Relaxed structures: HfFeIrIn

Biaxial strain was applied to HfFeIrIn in the (110) plane. Positive strain is tensile. The atoms and the rest of the lattice relaxed, so that the only stress is the imposed one.

HfFeIrIn (F-43m), relaxed in r2SCAN+rVV10 (our DFT code):
{"group": "F-43m", "cell": {"a": 6.321}, "sites": [["Fe", "4d", 0.25, 0.25, 0.75], ["Hf", "4a", 0, 0, 0], ["In", "4b", 0, 0, 0.5], ["Ir", "4c", 0.25, 0.25, 0.25]]}

HfFeIrIn (F-43m), relaxed in OFR2 (VASP):
{"group": "F-43m", "cell": {"a": 6.308}, "sites": [["Fe", "4d", 0.25, 0.25, 0.75], ["Hf", "4a", 0, 0, 0], ["In", "4b", 0, 0, 0.5], ["Ir", "4c", 0.25, 0.25, 0.25]]}

HfFeIrIn (F-43m), relaxed in vdW-DF (SIESTA):
{"group": "F-43m", "cell": {"a": 6.47}, "sites": [["Fe", "4c", 0.25, 0.25, 0.25], ["Hf", "4a", 0, 0, 0], ["In", "4b", 0, 0, 0.5], ["Ir", "4d", 0.25, 0.25, 0.75]]}

HfFeIrIn (F-43m), -2.4% biaxial strain in the (110) plane, relaxed in r2SCAN (our DFT code):
{"group": "Imm2", "cell": {"a": 4.377, "b": 4.561, "c": 6.19}, "sites": [["Fe", "2b", 0, 0.5, 0.7497], ["Hf", "2a", 0, 0, 0.0019], ["In", "2a", 0, 0, 0.4979], ["Ir", "2b", 0, 0.5, 0.2506]]}

HfFeIrIn (F-43m), -2.4% biaxial strain in the (110) plane, relaxed in PBEsol (our DFT code):
{"group": "Imm2", "cell": {"a": 4.352, "b": 4.542, "c": 6.155}, "sites": [["Fe", "2b", 0, 0.5, 0.7495], ["Hf", "2a", 0, 0, 0.0024], ["In", "2a", 0, 0, 0.4977], ["Ir", "2b", 0, 0.5, 0.2505]]}

HfFeIrIn (F-43m), -2.4% biaxial strain in the (110) plane, relaxed in OFR2 (VASP):
{"group": "Imm2", "cell": {"a": 4.353, "b": 4.541, "c": 6.157}, "sites": [["Fe", "2b", 0, 0.5, 0.7495], ["Hf", "2a", 0, 0, 0.0021], ["In", "2a", 0, 0, 0.4978], ["Ir", "2b", 0, 0.5, 0.2506]]}

HfFeIrIn (F-43m), -2.4% biaxial strain in the (110) plane, relaxed in HSE06 (our DFT code):
{"group": "Imm2", "cell": {"a": 4.38, "b": 4.551, "c": 6.194}, "sites": [["Fe", "2b", 0, 0.5, 0.7498], ["Hf", "2a", 0, 0, 0.0012], ["In", "2a", 0, 0, 0.4983], ["Ir", "2b", 0, 0.5, 0.2506]]}

HfFeIrIn (F-43m), -1.2% biaxial strain in the (110) plane, relaxed in r2SCAN (our DFT code):
{"group": "Imm2", "cell": {"a": 4.431, "b": 4.523, "c": 6.267}, "sites": [["Fe", "2b", 0, 0.5, 0.7498], ["Hf", "2a", 0, 0, 0.0009], ["In", "2a", 0, 0, 0.499], ["Ir", "2b", 0, 0.5, 0.2503]]}

HfFeIrIn (F-43m), -1.2% biaxial strain in the (110) plane, relaxed in PBEsol (our DFT code):
{"group": "Imm2", "cell": {"a": 4.406, "b": 4.501, "c": 6.231}, "sites": [["Fe", "2b", 0, 0.5, 0.7497], ["Hf", "2a", 0, 0, 0.0012], ["In", "2a", 0, 0, 0.4988], ["Ir", "2b", 0, 0.5, 0.2503]]}

HfFeIrIn (F-43m), -1.2% biaxial strain in the (110) plane, relaxed in OFR2 (VASP):
{"group": "Imm2", "cell": {"a": 4.407, "b": 4.501, "c": 6.232}, "sites": [["Fe", "2b", 0, 0.5, 0.2503], ["Hf", "2a", 0, 0, 0.9989], ["In", "2a", 0, 0, 0.5011], ["Ir", "2b", 0, 0.5, 0.7497]]}

HfFeIrIn (F-43m), -1.2% biaxial strain in the (110) plane, relaxed in HSE06 (our DFT code):
{"group": "Imm2", "cell": {"a": 4.434, "b": 4.519, "c": 6.27}, "sites": [["Fe", "2b", 0, 0.5, 0.2501], ["Hf", "2a", 0, 0, 0.9994], ["In", "2a", 0, 0, 0.5008], ["Ir", "2b", 0, 0.5, 0.7497]]}

HfFeIrIn (F-43m), +1.2% biaxial strain in the (110) plane, relaxed in r2SCAN (our DFT code):
{"group": "Imm2", "cell": {"a": 4.447, "b": 4.539, "c": 6.419}, "sites": [["Fe", "2b", 0, 0.5, 0.7497], ["Hf", "2a", 0, 0, 0.0009], ["In", "2a", 0, 0, 0.499], ["Ir", "2b", 0, 0.5, 0.2504]]}

HfFeIrIn (F-43m), +1.2% biaxial strain in the (110) plane, relaxed in PBEsol (our DFT code):
{"group": "Imm2", "cell": {"a": 4.418, "b": 4.513, "c": 6.382}, "sites": [["Fe", "2b", 0, 0.5, 0.7496], ["Hf", "2a", 0, 0, 0.0012], ["In", "2a", 0, 0, 0.4988], ["Ir", "2b", 0, 0.5, 0.2503]]}

HfFeIrIn (F-43m), +1.2% biaxial strain in the (110) plane, relaxed in OFR2 (VASP):
{"group": "Imm2", "cell": {"a": 4.42, "b": 4.514, "c": 6.384}, "sites": [["Fe", "2b", 0, 0.5, 0.7497], ["Hf", "2a", 0, 0, 0.0011], ["In", "2a", 0, 0, 0.4989], ["Ir", "2b", 0, 0.5, 0.2504]]}

HfFeIrIn (F-43m), +1.2% biaxial strain in the (110) plane, relaxed in HSE06 (our DFT code):
{"group": "Imm2", "cell": {"a": 4.456, "b": 4.541, "c": 6.423}, "sites": [["Fe", "2b", 0, 0.5, 0.7499], ["Hf", "2a", 0, 0, 0.0005], ["In", "2a", 0, 0, 0.4992], ["Ir", "2b", 0, 0.5, 0.2504]]}

HfFeIrIn (F-43m), +2.4% biaxial strain in the (110) plane, relaxed in r2SCAN (our DFT code):
{"group": "Imm2", "cell": {"a": 4.409, "b": 4.593, "c": 6.495}, "sites": [["Fe", "2b", 0, 0.5, 0.7494], ["Hf", "2a", 0, 0, 0.0018], ["In", "2a", 0, 0, 0.4979], ["Ir", "2b", 0, 0.5, 0.2508]]}

HfFeIrIn (F-43m), +2.4% biaxial strain in the (110) plane, relaxed in PBEsol (our DFT code):
{"group": "Imm2", "cell": {"a": 4.376, "b": 4.566, "c": 6.458}, "sites": [["Fe", "2b", 0, 0.5, 0.7492], ["Hf", "2a", 0, 0, 0.0025], ["In", "2a", 0, 0, 0.4976], ["Ir", "2b", 0, 0.5, 0.2507]]}

HfFeIrIn (F-43m), +2.4% biaxial strain in the (110) plane, relaxed in r2SCAN+rVV10 (our DFT code):
{"group": "Imm2", "cell": {"a": 4.395, "b": 4.577, "c": 6.473}, "sites": [["Fe", "2b", 0, 0.5, 0.7495], ["Hf", "2a", 0, 0, 0.0019], ["In", "2a", 0, 0, 0.4979], ["Ir", "2b", 0, 0.5, 0.2508]]}

HfFeIrIn (F-43m), +2.4% biaxial strain in the (110) plane, relaxed in OFR2 (VASP):
{"group": "Imm2", "cell": {"a": 4.379, "b": 4.567, "c": 6.459}, "sites": [["Fe", "2b", 0, 0.5, 0.7493], ["Hf", "2a", 0, 0, 0.0022], ["In", "2a", 0, 0, 0.4977], ["Ir", "2b", 0, 0.5, 0.2509]]}

HfFeIrIn (F-43m), +2.4% biaxial strain in the (110) plane, relaxed in HSE06 (our DFT code):
{"group": "Imm2", "cell": {"a": 4.424, "b": 4.595, "c": 6.499}, "sites": [["Fe", "2b", 0, 0.5, 0.7497], ["Hf", "2a", 0, 0, 0.001], ["In", "2a", 0, 0, 0.4985], ["Ir", "2b", 0, 0.5, 0.2509]]}

HfFeIrIn (F-43m), +2.4% biaxial strain in the (110) plane, relaxed in vdW-DF (SIESTA):
{"group": "Imm2", "cell": {"a": 4.493, "b": 4.684, "c": 6.624}, "sites": [["Fe", "2b", 0, 0.5, 0.7491], ["Hf", "2a", 0, 0, 0.0019], ["In", "2a", 0, 0, 0.4978], ["Ir", "2b", 0, 0.5, 0.2513]]}

HfFeIrIn (F-43m), +2.4% biaxial strain in the (110) plane, other dimensions held, relaxed in r2SCAN (our DFT code):
{"group": "Imm2", "cell": {"a": 4.485, "b": 4.593, "c": 6.495}, "sites": [["Fe", "2b", 0, 0.5, 0.7497], ["Hf", "2a", 0, 0, 0.001], ["In", "2a", 0, 0, 0.4988], ["Ir", "2b", 0, 0.5, 0.2505]]}

HfFeIrIn (F-43m), +2.4% biaxial strain in the (110) plane, other dimensions held, relaxed in PBEsol (our DFT code):
{"group": "Imm2", "cell": {"a": 4.459, "b": 4.566, "c": 6.458}, "sites": [["Fe", "2b", 0, 0.5, 0.7496], ["Hf", "2a", 0, 0, 0.0013], ["In", "2a", 0, 0, 0.4987], ["Ir", "2b", 0, 0.5, 0.2504]]}

HfFeIrIn (F-43m), +2.4% biaxial strain in the (110) plane, other dimensions held, relaxed in OFR2 (VASP):
{"group": "Imm2", "cell": {"a": 4.46, "b": 4.567, "c": 6.459}, "sites": [["Fe", "2b", 0, 0.5, 0.7497], ["Hf", "2a", 0, 0, 0.0011], ["In", "2a", 0, 0, 0.4987], ["Ir", "2b", 0, 0.5, 0.2505]]}

HfFeIrIn (F-43m), +2.4% biaxial strain in the (110) plane, other dimensions held, relaxed in HSE06 (our DFT code):
{"group": "Imm2", "cell": {"a": 4.488, "b": 4.595, "c": 6.499}, "sites": [["Fe", "2b", 0, 0.5, 0.7498], ["Hf", "2a", 0, 0, 0.0005], ["In", "2a", 0, 0, 0.4991], ["Ir", "2b", 0, 0.5, 0.2506]]}
